Relaxed structures from a DFT study of interstitial Ta in HfO2 (P42/nmc)

They can include metastable forms and reference structures, such as a clean host or a free molecule. Learned potentials proposed many of the starting structures, and made any amorphous part.

A periodic cell (Hf48O96Ta, charge +4, atomic moments summing to 0.8 μB), relaxed in r2SCAN:
145
Lattice="0 -7.1528 10.4038 7.1528 -10.7293 0 7.1528 10.7293 0" pbc="T T T"
O 8.132 -6.186 0.219
O 4.409 -2.761 0.203
O 4.382 4.548 0.219
O 8.127 7.973 0.207
O 4.481 -6.307 0.257
O 8.029 -2.635 0.3
O 11.64 -2.637 0.299
O 7.973 0.898 0.275
O 11.694 0.891 0.275
O 8.04 4.425 0.257
O 7.925 -9.838 0.526
O 4.598 0.893 0.53
Hf 7.863 -7.833 1.29
Hf 4.477 -4.548 1.281
Hf 8.042 -4.397 1.293
Hf 11.623 -4.397 1.3
Hf 0.703 -1.112 1.292
Hf 4.661 -1.114 1.289
Hf 8.081 -0.869 1.325
Hf 11.579 -0.873 1.328
Ta 2.684 0.884 1.306
Hf 8.077 2.666 1.32
Hf 11.589 2.662 1.318
Hf 4.65 2.9 1.29
Hf 8.038 6.185 1.282
O 9.833 -7.937 2.1
O 2.684 -1.034 2.081
O 6.258 -4.488 2.315
O 9.831 -4.513 2.33
O 2.683 -4.424 2.284
O 9.833 2.671 2.329
O 6.257 6.247 2.315
O 6.211 -8.105 2.38
O 9.83 -0.898 2.365
O 6.308 -0.843 2.386
O 13.356 -0.849 2.385
O 6.303 2.639 2.383
O 8.321 -9.86 2.946
O 4.459 -6.257 2.854
O 8.015 -6.312 2.873
O 8.051 -2.7 2.882
O 11.612 -2.7 2.884
O 0.855 -2.647 2.851
O 4.509 -2.648 2.85
O 4.196 0.881 2.949
O 8.052 0.898 2.883
O 11.609 0.889 2.882
O 4.498 4.424 2.873
O 8.057 4.48 2.855
Hf 6.256 -9.844 3.9
Hf 2.681 -6.285 3.907
Hf 6.23 -6.252 3.936
Hf 9.833 -6.183 3.873
Hf 2.681 -2.748 3.854
Hf 6.27 -2.676 3.945
Hf 9.83 -2.655 3.907
Hf 13.396 -2.674 3.943
Hf 6.251 0.887 3.903
Hf 9.828 0.891 3.908
Hf 6.286 4.478 3.936
Hf 2.681 0.898 4.353
O 6.331 -11.606 4.938
O 6.301 -8.062 4.943
O 2.681 -4.482 4.864
O 6.242 -4.47 4.93
O 13.429 -4.467 4.931
O 9.833 -4.444 4.928
O 6.191 -0.876 4.938
O 6.216 2.67 4.944
O 9.836 2.656 4.903
O 9.838 -7.928 4.975
O 2.689 -1 4.976
O 9.835 -0.885 4.96
O 4.543 -9.85 5.431
O 7.976 0.883 5.434
O 4.489 -6.28 5.455
O 8.012 -6.215 5.482
O 11.656 -6.214 5.482
O 0.866 -2.705 5.455
O 4.505 -2.71 5.456
O 8.018 -2.656 5.469
O 11.652 -2.656 5.469
O 8.027 4.45 5.455
O 8.108 -9.827 5.588
O 4.414 0.9 5.586
Hf 8.034 -11.686 6.538
Hf 4.531 -8.086 6.469
Hf 8.04 -7.974 6.534
Hf 11.623 -7.975 6.534
Hf 0.825 -4.468 6.467
Hf 4.54 -4.472 6.471
Hf 8.06 -4.438 6.496
Hf 11.611 -4.437 6.496
Hf 4.474 -0.961 6.536
Hf 8.057 -0.876 6.505
Hf 11.605 -0.878 6.505
Hf 7.979 2.648 6.473
O 2.68 -7.994 7.428
O 2.681 -4.518 7.417
O 6.238 -11.636 7.538
O 6.283 -8.074 7.547
O 9.835 -4.5 7.538
O 6.304 -4.417 7.534
O 13.366 -4.422 7.533
O 6.272 -0.905 7.538
O 9.833 -0.783 7.534
O 6.227 2.648 7.55
O 9.832 -11.72 7.564
O 9.831 -8.039 7.566
O 4.466 -9.787 8.043
O 0.783 -6.25 8.033
O 4.577 -6.24 8.034
O 8.048 0.941 8.046
O 8.04 -13.439 8.058
O 8.061 -9.886 8.121
O 8.035 -6.275 8.094
O 11.632 -6.28 8.093
O 4.472 -2.71 8.059
O 8.088 -2.645 8.059
O 11.579 -2.648 8.059
O 4.449 0.843 8.121
Hf 2.681 -6.25 8.661
Hf 6.228 -13.393 9.048
Hf 6.285 -2.66 9.047
Hf 2.68 -9.885 9.082
Hf 6.265 -9.861 9.061
Hf 9.83 -9.792 9.12
Hf 9.834 -6.266 9.081
Hf 9.833 -2.728 9.118
Hf 2.68 -2.605 9.094
Hf 6.244 0.869 9.061
Hf 6.296 -6.262 9.151
Hf 13.371 -6.263 9.15
O 6.327 -15.162 10.135
O 6.264 -11.631 10.122
O 9.831 -11.563 10.128
O 6.197 -8.084 10.143
O 13.478 -8.086 10.143
O 2.689 -7.77 10.069
O 2.685 -4.75 10.082
O 6.187 -4.428 10.136
O 6.261 -0.899 10.124
O 9.842 -0.945 10.09
O 9.831 -8.005 10.181
O 9.838 -4.515 10.153

A periodic cell (Hf20O40Ta, charge +5), relaxed in HSE06:
61
Lattice="3.5764 7.1528 -5.2019 3.5764 7.1528 5.2019 7.1528 -3.5764 -5.2019" pbc="T T T"
O 9.785 2.672 -7.953
O 8.002 4.434 -7.595
Hf 9.887 4.434 -6.556
Hf 6.252 4.532 -6.461
O 6.134 6.476 -5.551
O 6.245 2.658 -5.432
O 9.807 2.689 -5.42
O 9.835 6.242 -5.388
O 13.49 9.77 -5.413
O 8.037 0.918 -5.073
O 4.493 4.354 -5.066
O 7.994 4.467 -5.049
O 11.556 8.131 -5.023
O 4.395 8.017 -4.653
O 7.979 8.013 -4.719
Hf 8.045 2.693 -4.016
Hf 11.65 6.374 -3.958
Hf 7.78 -0.692 -3.928
Hf 4.615 2.624 -3.882
Hf 4.225 5.939 -3.915
Hf 8.329 6.057 -3.859
Ta 6.2 7.973 -3.917
Hf 8.216 10.059 -3.934
Hf 11.594 9.81 -3.81
O 6.236 6.171 -3.17
O 6.246 9.758 -3.127
O 2.699 2.631 -2.951
O 6.195 -1.017 -2.77
O 9.725 2.6 -2.808
O 6.36 2.708 -2.809
O 9.817 9.747 -2.779
O 9.93 6.296 -2.749
O 8.011 0.75 -2.412
O 4.583 0.929 -2.371
O 4.449 4.42 -2.422
O 8.087 4.55 -2.393
O 11.631 8.023 -2.408
O 8.039 11.597 -2.436
O 4.699 7.949 -2.276
O 7.806 7.908 -2.303
Hf 2.684 0.879 -1.735
Hf 6.268 4.403 -1.361
Hf 9.771 8.042 -1.355
Hf 6.242 11.647 -1.353
Hf 6.31 0.878 -1.279
Hf 2.643 4.399 -1.268
Hf 9.801 4.431 -1.25
Hf 6.251 8.014 -0.898
O 2.589 2.43 -0.336
O 6.292 6.116 -0.252
O 6.142 9.91 -0.287
O 6.119 2.687 -0.228
O 9.809 6.242 -0.192
O 4.344 4.504 0.148
O 8.074 4.344 0.189
O 4.469 8.04 0.312
O 8.02 8.004 0.303
Hf 8.021 6.091 1.264
Hf 4.33 6.256 1.321
O 6.238 6.25 2.271
O 4.361 7.929 2.851

A periodic cell (Hf20O40Ta, charge +4, net moment 1 μB), relaxed in HSE06:
61
Lattice="3.5764 7.1528 -5.2019 3.5764 7.1528 5.2019 7.1528 -3.5764 -5.2019" pbc="T T T"
O 9.79 2.707 -7.972
O 8.015 4.487 -7.585
Hf 9.851 4.469 -6.565
Hf 6.262 4.512 -6.459
O 6.254 6.567 -5.486
O 6.242 2.659 -5.446
O 9.845 2.74 -5.441
O 9.846 6.216 -5.396
O 13.454 9.751 -5.432
O 4.595 4.453 -5.051
O 7.996 4.456 -5.052
O 8.109 0.935 -5.033
O 11.498 8.121 -4.966
O 8.183 8.055 -4.71
Hf 8.037 2.697 -3.961
Hf 7.831 -0.687 -3.899
Hf 4.564 2.71 -3.91
Hf 4.276 6.063 -3.923
Hf 8.249 6.075 -3.899
Hf 11.602 6.384 -3.899
Ta 6.25 8.05 -3.906
Hf 11.6 9.849 -3.861
Hf 8.202 10.06 -3.942
O 6.264 6.121 -3.099
O 6.233 9.968 -3.071
O 9.765 2.579 -2.851
O 2.68 2.673 -2.902
O 6.308 2.811 -2.855
O 6.219 -0.999 -2.767
O 9.855 6.377 -2.763
O 9.834 9.82 -2.781
O 4.58 0.948 -2.377
O 7.936 0.862 -2.38
O 4.413 4.471 -2.426
O 8.139 4.521 -2.385
O 11.618 8.053 -2.372
O 8.08 11.649 -2.428
O 4.747 8.015 -2.32
O 7.748 8.056 -2.32
Hf 2.676 0.91 -1.734
Hf 6.266 4.487 -1.44
Hf 9.756 8.078 -1.37
Hf 6.229 11.642 -1.432
Hf 2.647 4.478 -1.262
Hf 6.245 0.92 -1.176
Hf 9.828 4.474 -1.175
Hf 6.24 8.066 -0.861
O 2.676 2.39 -0.266
O 6.195 2.796 -0.237
O 6.289 6.153 -0.237
O 9.812 6.331 -0.192
O 6.218 9.975 -0.227
O 4.327 4.521 0.147
O 8.152 4.425 0.233
O 4.511 8.08 0.324
O 8 8.051 0.304
O 0.741 0.907 0.493
Hf 8.048 6.168 1.293
Hf 4.355 6.263 1.293
O 6.24 6.298 2.293
O 4.346 8.012 2.839

A periodic cell (Hf20O40Ta, charge +3), relaxed in HSE06:
61
Lattice="3.5764 7.1528 -5.2019 3.5764 7.1528 5.2019 7.1528 -3.5764 -5.2019" pbc="T T T"
O 9.793 2.722 -7.981
O 8.01 4.491 -7.577
Hf 9.848 4.47 -6.574
Hf 6.257 4.518 -6.457
O 6.244 2.658 -5.455
O 6.252 6.567 -5.488
O 9.851 2.743 -5.45
O 9.872 6.195 -5.398
O 13.428 9.744 -5.447
O 8.127 0.931 -5.02
O 4.609 4.471 -5.043
O 7.985 4.462 -5.044
O 11.486 8.108 -4.947
O 8.231 8.048 -4.745
Hf 7.88 -0.72 -3.892
Hf 4.549 2.738 -3.913
Hf 8.036 2.696 -3.948
Hf 4.308 6.112 -3.922
Hf 8.199 6.108 -3.892
Hf 11.578 6.37 -3.89
Ta 6.249 8.051 -3.903
Hf 11.601 9.848 -3.869
Hf 8.171 10.006 -3.939
O 6.258 6.07 -3.073
O 6.238 10.021 -3.045
O 9.777 2.567 -2.873
O 2.671 2.661 -2.909
O 6.296 2.823 -2.875
O 6.236 -1.007 -2.772
O 9.836 6.389 -2.768
O 9.831 9.803 -2.792
O 4.584 0.942 -2.38
O 7.929 0.891 -2.368
O 4.397 4.449 -2.417
O 8.146 4.494 -2.373
O 11.619 8.05 -2.362
O 8.098 11.672 -2.421
O 4.747 8.018 -2.319
O 7.746 8.059 -2.323
Hf 2.675 0.909 -1.745
Hf 6.264 4.486 -1.454
Hf 9.751 8.077 -1.378
Hf 6.233 11.641 -1.449
Hf 2.65 4.475 -1.261
Hf 6.245 0.912 -1.165
Hf 9.83 4.48 -1.161
Hf 6.239 8.069 -0.856
O 2.673 2.387 -0.269
O 6.222 2.8 -0.248
O 6.282 6.149 -0.238
O 9.79 6.352 -0.195
O 6.223 9.982 -0.227
O 4.313 4.499 0.156
O 8.161 4.437 0.252
O 4.529 8.068 0.336
O 7.988 8.064 0.307
O 0.688 0.912 0.466
Hf 4.372 6.233 1.289
Hf 8.073 6.184 1.298
O 6.253 6.311 2.285
O 4.34 8.019 2.84

A periodic cell (Hf20O40Ta, charge +2, net moment 1 μB), relaxed in HSE06:
61
Lattice="3.5764 7.1528 -5.2019 3.5764 7.1528 5.2019 7.1528 -3.5764 -5.2019" pbc="T T T"
O 9.781 2.742 -8.015
O 7.998 4.503 -7.563
Hf 9.845 4.465 -6.593
Hf 6.264 4.51 -6.426
O 6.23 2.654 -5.459
O 9.854 2.738 -5.456
O 13.41 9.762 -5.452
O 9.85 6.191 -5.408
O 6.246 6.419 -5.447
O 8.109 0.945 -4.988
O 4.537 4.446 -5.03
O 7.979 4.446 -5.002
O 8.168 8.05 -4.871
O 11.491 8.085 -4.941
Hf 7.891 -0.739 -3.886
Hf 4.511 2.702 -3.906
Hf 8.036 2.698 -3.915
Hf 4.312 6.122 -3.926
Hf 8.184 6.125 -3.887
Hf 11.609 6.328 -3.9
Ta 6.248 8.058 -3.906
Hf 11.609 9.85 -3.897
Hf 8.172 9.994 -3.933
O 6.242 6.13 -2.954
O 2.669 2.626 -2.883
O 9.801 2.58 -2.869
O 6.272 2.811 -2.871
O 6.252 9.971 -2.933
O 6.21 -0.952 -2.786
O 9.861 6.335 -2.783
O 9.855 9.79 -2.82
O 7.953 0.897 -2.358
O 4.548 0.951 -2.38
O 4.383 4.459 -2.406
O 8.122 4.488 -2.363
O 4.603 8.049 -2.368
O 7.888 8.049 -2.372
O 11.642 8.033 -2.351
O 8.112 11.658 -2.41
Hf 2.676 0.908 -1.604
Hf 6.237 4.495 -1.429
Hf 9.785 8.077 -1.392
Hf 6.259 11.63 -1.425
Hf 6.239 0.895 -1.186
Hf 2.65 4.461 -1.225
Hf 9.836 4.496 -1.187
Hf 6.244 8.069 -1.006
O 6.237 2.781 -0.251
O 2.677 2.547 -0.236
O 6.295 6.189 -0.241
O 9.805 6.353 -0.204
O 6.208 9.941 -0.228
O 4.388 4.523 0.172
O 0.747 0.912 0.337
O 8.153 4.46 0.256
O 4.542 8.062 0.284
O 7.964 8.066 0.273
Hf 8.04 6.221 1.291
Hf 4.407 6.27 1.295
O 6.253 6.343 2.312
O 4.377 8.013 2.831

A periodic cell (Hf20O40Ta, charge +1), relaxed in HSE06:
61
Lattice="3.5764 7.1528 -5.2019 3.5764 7.1528 5.2019 7.1528 -3.5764 -5.2019" pbc="T T T"
O 9.77 2.705 -8.034
O 8.006 4.488 -7.56
Hf 9.845 4.43 -6.594
Hf 6.272 4.474 -6.434
O 6.217 2.636 -5.477
O 9.867 2.693 -5.472
O 13.393 9.746 -5.462
O 9.835 6.164 -5.422
O 6.253 6.321 -5.409
O 8.083 0.929 -4.99
O 4.493 4.411 -5.033
O 8.002 4.398 -4.998
O 8.145 8.021 -4.956
O 11.505 8.033 -4.941
Hf 7.908 -0.78 -3.898
Hf 4.492 2.653 -3.919
Hf 8.045 2.665 -3.894
Hf 4.327 6.107 -3.924
Hf 8.172 6.106 -3.899
Hf 11.635 6.266 -3.898
Ta 6.252 8.026 -3.912
Hf 11.615 9.82 -3.935
Hf 8.172 9.945 -3.929
O 2.681 2.604 -2.856
O 9.83 2.562 -2.879
O 6.26 2.78 -2.886
O 6.247 6.12 -2.887
O 6.255 9.918 -2.867
O 6.211 -0.947 -2.795
O 9.87 6.272 -2.796
O 9.881 9.766 -2.837
O 4.533 0.917 -2.401
O 7.972 0.885 -2.362
O 4.388 4.447 -2.401
O 8.117 4.446 -2.367
O 4.545 8.017 -2.42
O 7.958 8.026 -2.424
O 8.119 11.609 -2.406
O 11.648 7.983 -2.347
Hf 2.687 0.877 -1.5
Hf 6.236 4.478 -1.411
Hf 9.805 8.048 -1.393
Hf 6.278 11.583 -1.409
Hf 6.233 0.851 -1.212
Hf 2.655 4.428 -1.232
Hf 9.857 4.473 -1.216
Hf 6.251 8.04 -1.126
O 6.255 2.733 -0.264
O 2.673 2.582 -0.195
O 6.292 6.187 -0.235
O 9.82 6.315 -0.22
O 6.21 9.883 -0.222
O 8.136 4.45 0.249
O 4.435 4.495 0.174
O 4.524 8.03 0.238
O 7.983 8.035 0.232
O 0.773 0.879 0.258
Hf 8.029 6.22 1.29
Hf 4.445 6.256 1.279
O 6.256 6.306 2.337
O 4.41 7.995 2.81

A periodic cell (Hf20O40Ta, charge +5), relaxed in DD-RSH-CAM:
61
Lattice="3.5764 7.1528 -5.2019 3.5764 7.1528 5.2019 7.1528 -3.5764 -5.2019" pbc="T T T"
O 9.785 2.673 -7.956
O 8.002 4.435 -7.59
Hf 9.885 4.434 -6.556
Hf 6.251 4.527 -6.463
O 6.139 6.476 -5.561
O 6.243 2.655 -5.436
O 9.807 2.69 -5.424
O 9.832 6.243 -5.391
O 13.493 9.775 -5.413
O 8.039 0.916 -5.069
O 4.498 4.358 -5.059
O 7.992 4.464 -5.047
O 11.558 8.132 -5.019
O 7.98 8.014 -4.709
O 4.396 8.017 -4.65
Hf 8.044 2.692 -4.019
Hf 11.648 6.374 -3.958
Hf 7.784 -0.698 -3.931
Hf 4.613 2.625 -3.881
Hf 4.23 5.946 -3.912
Hf 8.326 6.054 -3.865
Ta 6.197 7.975 -3.919
Hf 8.215 10.059 -3.931
Hf 11.594 9.81 -3.806
O 6.24 6.176 -3.175
O 6.245 9.759 -3.135
O 2.699 2.627 -2.956
O 6.198 -1.018 -2.775
O 9.723 2.602 -2.812
O 6.36 2.706 -2.813
O 9.925 6.299 -2.756
O 9.817 9.745 -2.782
O 8.016 0.749 -2.415
O 4.585 0.929 -2.365
O 4.45 4.425 -2.421
O 8.08 4.551 -2.393
O 11.633 8.021 -2.404
O 8.037 11.593 -2.432
O 7.804 7.911 -2.293
O 4.701 7.951 -2.264
Hf 2.68 0.879 -1.736
Hf 6.262 4.396 -1.355
Hf 9.775 8.041 -1.356
Hf 6.316 0.875 -1.284
Hf 2.645 4.403 -1.267
Hf 9.793 4.435 -1.258
Hf 6.244 11.653 -1.348
Hf 6.249 8.013 -0.894
O 2.592 2.431 -0.348
O 6.295 6.113 -0.255
O 6.143 9.913 -0.291
O 6.119 2.682 -0.227
O 9.812 6.241 -0.194
O 8.074 4.343 0.192
O 4.343 4.503 0.154
O 4.471 8.039 0.317
O 8.018 8.002 0.308
Hf 8.02 6.09 1.267
Hf 4.328 6.254 1.321
O 6.236 6.252 2.268
O 4.356 7.929 2.852

A periodic cell (Hf20O40Ta, charge +4, net moment 1 μB), relaxed in DD-RSH-CAM:
61
Lattice="3.5764 7.1528 -5.2019 3.5764 7.1528 5.2019 7.1528 -3.5764 -5.2019" pbc="T T T"
O 9.79 2.711 -7.976
O 8.01 4.486 -7.578
Hf 9.851 4.473 -6.571
Hf 6.256 4.51 -6.462
O 6.242 2.656 -5.45
O 6.255 6.574 -5.487
O 9.843 2.743 -5.444
O 9.843 6.215 -5.397
O 13.456 9.754 -5.436
O 8.111 0.935 -5.029
O 4.596 4.454 -5.045
O 7.992 4.456 -5.047
O 11.497 8.122 -4.962
O 8.176 8.057 -4.704
Hf 8.036 2.696 -3.958
Hf 7.832 -0.692 -3.896
Hf 4.563 2.712 -3.909
Hf 4.277 6.064 -3.921
Hf 8.249 6.08 -3.895
Hf 11.603 6.384 -3.898
Ta 6.249 8.05 -3.899
Hf 11.601 9.85 -3.857
Hf 8.203 10.061 -3.936
O 6.265 6.126 -3.107
O 6.232 9.964 -3.082
O 9.764 2.579 -2.855
O 2.679 2.669 -2.906
O 6.308 2.812 -2.859
O 6.218 -1.001 -2.774
O 9.857 6.38 -2.77
O 9.836 9.816 -2.786
O 4.58 0.95 -2.372
O 7.939 0.86 -2.377
O 4.415 4.473 -2.423
O 8.136 4.524 -2.382
O 11.623 8.054 -2.367
O 8.078 11.648 -2.425
O 4.752 8.015 -2.316
O 7.743 8.058 -2.317
Hf 2.674 0.909 -1.737
Hf 6.264 4.485 -1.439
Hf 9.759 8.075 -1.375
Hf 6.232 11.643 -1.432
Hf 2.651 4.479 -1.264
Hf 6.249 0.917 -1.18
Hf 9.825 4.476 -1.179
Hf 6.242 8.066 -0.866
O 2.677 2.383 -0.269
O 6.193 2.792 -0.239
O 6.29 6.153 -0.241
O 9.814 6.332 -0.194
O 6.215 9.975 -0.232
O 8.152 4.424 0.237
O 4.325 4.521 0.153
O 4.513 8.077 0.326
O 7.997 8.052 0.307
O 0.748 0.906 0.498
Hf 8.048 6.167 1.294
Hf 4.356 6.26 1.298
O 6.242 6.302 2.289
O 4.344 8.011 2.843

A periodic cell (Hf20O40Ta, charge +3), relaxed in DD-RSH-CAM:
61
Lattice="3.5764 7.1528 -5.2019 3.5764 7.1528 5.2019 7.1528 -3.5764 -5.2019" pbc="T T T"
O 9.793 2.724 -7.986
O 8.007 4.491 -7.572
Hf 9.845 4.472 -6.577
Hf 6.255 4.515 -6.455
O 6.243 2.655 -5.459
O 9.852 2.745 -5.454
O 6.252 6.572 -5.49
O 13.432 9.744 -5.45
O 9.87 6.194 -5.399
O 8.129 0.931 -5.016
O 4.611 4.471 -5.038
O 7.983 4.462 -5.038
O 11.482 8.109 -4.942
O 8.228 8.048 -4.739
Hf 7.881 -0.722 -3.892
Hf 4.548 2.738 -3.913
Hf 8.036 2.696 -3.948
Hf 4.309 6.113 -3.923
Hf 8.198 6.11 -3.891
Hf 11.579 6.369 -3.89
Ta 6.249 8.051 -3.902
Hf 11.601 9.847 -3.868
Hf 8.169 10.005 -3.939
O 6.258 6.073 -3.079
O 6.238 10.018 -3.052
O 9.777 2.563 -2.879
O 2.671 2.656 -2.913
O 6.296 2.826 -2.88
O 6.235 -1.01 -2.777
O 9.836 6.391 -2.774
O 9.831 9.801 -2.798
O 4.585 0.943 -2.375
O 7.929 0.887 -2.365
O 4.396 4.451 -2.417
O 8.146 4.497 -2.37
O 11.622 8.049 -2.359
O 8.099 11.67 -2.42
O 4.752 8.018 -2.316
O 7.741 8.06 -2.32
Hf 2.674 0.909 -1.746
Hf 6.263 4.485 -1.457
Hf 6.234 11.642 -1.452
Hf 9.753 8.076 -1.381
Hf 2.651 4.478 -1.26
Hf 6.246 0.912 -1.162
Hf 9.83 4.48 -1.158
Hf 6.239 8.068 -0.855
O 2.673 2.382 -0.271
O 6.219 2.8 -0.251
O 6.283 6.147 -0.243
O 9.791 6.353 -0.196
O 6.222 9.982 -0.233
O 4.311 4.499 0.161
O 8.165 4.437 0.258
O 4.534 8.067 0.34
O 7.984 8.064 0.311
O 0.691 0.912 0.472
Hf 4.372 6.234 1.29
Hf 8.073 6.184 1.298
O 6.253 6.315 2.282
O 4.339 8.018 2.846

A periodic cell (Hf20O40Ta, charge +2, net moment 1 μB), relaxed in DD-RSH-CAM:
61
Lattice="3.5764 7.1528 -5.2019 3.5764 7.1528 5.2019 7.1528 -3.5764 -5.2019" pbc="T T T"
O 9.781 2.744 -8.021
O 7.996 4.503 -7.559
Hf 9.843 4.465 -6.595
Hf 6.263 4.508 -6.424
O 6.229 2.652 -5.464
O 9.855 2.74 -5.46
O 6.246 6.421 -5.451
O 13.412 9.762 -5.455
O 9.848 6.19 -5.411
O 8.111 0.945 -4.983
O 4.539 4.446 -5.024
O 7.977 4.446 -4.997
O 8.168 8.05 -4.866
O 11.488 8.085 -4.936
Hf 7.892 -0.74 -3.886
Hf 4.511 2.702 -3.905
Hf 8.036 2.698 -3.915
Hf 4.313 6.123 -3.926
Hf 8.183 6.126 -3.887
Hf 11.609 6.328 -3.901
Ta 6.248 8.058 -3.906
Hf 11.609 9.85 -3.897
Hf 8.171 9.993 -3.933
O 6.241 6.13 -2.96
O 2.669 2.622 -2.888
O 9.801 2.577 -2.874
O 6.272 2.813 -2.876
O 6.252 9.971 -2.939
O 6.21 -0.954 -2.791
O 9.861 6.337 -2.789
O 9.855 9.788 -2.826
O 7.952 0.895 -2.355
O 4.548 0.952 -2.375
O 4.382 4.461 -2.403
O 8.122 4.491 -2.36
O 4.605 8.049 -2.364
O 7.886 8.049 -2.368
O 8.113 11.657 -2.407
O 11.644 8.032 -2.346
Hf 2.676 0.908 -1.606
Hf 6.237 4.495 -1.432
Hf 9.787 8.076 -1.394
Hf 6.259 11.63 -1.428
Hf 6.239 0.895 -1.183
Hf 2.651 4.463 -1.223
Hf 9.836 4.496 -1.184
Hf 6.244 8.069 -1.004
O 6.234 2.781 -0.255
O 2.677 2.545 -0.24
O 6.295 6.188 -0.246
O 9.806 6.354 -0.207
O 6.207 9.942 -0.234
O 4.386 4.523 0.178
O 0.747 0.912 0.343
O 8.156 4.46 0.261
O 4.546 8.062 0.289
O 7.96 8.066 0.277
Hf 8.04 6.222 1.291
Hf 4.407 6.271 1.296
O 6.253 6.347 2.308
O 4.376 8.012 2.836

A periodic cell (Hf20O40Ta, charge +1), relaxed in DD-RSH-CAM:
61
Lattice="3.5764 7.1528 -5.2019 3.5764 7.1528 5.2019 7.1528 -3.5764 -5.2019" pbc="T T T"
O 9.77 2.708 -8.04
O 8.004 4.489 -7.555
Hf 9.843 4.431 -6.596
Hf 6.271 4.473 -6.432
O 6.216 2.634 -5.482
O 9.867 2.695 -5.478
O 13.395 9.745 -5.466
O 9.833 6.163 -5.426
O 6.253 6.322 -5.413
O 8.085 0.929 -4.983
O 4.494 4.411 -5.027
O 8 4.398 -4.992
O 8.145 8.021 -4.952
O 11.502 8.033 -4.936
Hf 7.909 -0.781 -3.898
Hf 4.491 2.653 -3.919
Hf 8.045 2.665 -3.893
Hf 4.328 6.108 -3.924
Hf 8.171 6.107 -3.899
Hf 11.635 6.266 -3.898
Ta 6.252 8.026 -3.912
Hf 11.615 9.82 -3.936
Hf 8.171 9.945 -3.929
O 2.681 2.601 -2.86
O 9.831 2.56 -2.884
O 6.259 2.782 -2.891
O 6.247 6.12 -2.891
O 6.255 9.919 -2.871
O 6.21 -0.948 -2.801
O 9.87 6.273 -2.802
O 9.881 9.764 -2.843
O 4.532 0.917 -2.396
O 7.971 0.883 -2.358
O 4.387 4.449 -2.397
O 8.118 4.448 -2.363
O 4.545 8.018 -2.416
O 7.957 8.026 -2.421
O 8.119 11.607 -2.402
O 11.65 7.982 -2.342
Hf 2.686 0.877 -1.5
Hf 6.236 4.478 -1.414
Hf 9.806 8.047 -1.395
Hf 6.278 11.583 -1.411
Hf 6.232 0.851 -1.209
Hf 2.656 4.429 -1.23
Hf 9.857 4.473 -1.214
Hf 6.251 8.04 -1.126
O 6.253 2.734 -0.267
O 2.673 2.582 -0.199
O 6.292 6.187 -0.24
O 9.822 6.316 -0.223
O 6.21 9.882 -0.227
O 4.434 4.495 0.179
O 4.527 8.03 0.242
O 7.98 8.035 0.236
O 0.772 0.879 0.263
O 8.139 4.45 0.254
Hf 8.029 6.22 1.29
Hf 4.445 6.257 1.279
O 6.256 6.309 2.333
O 4.409 7.995 2.815
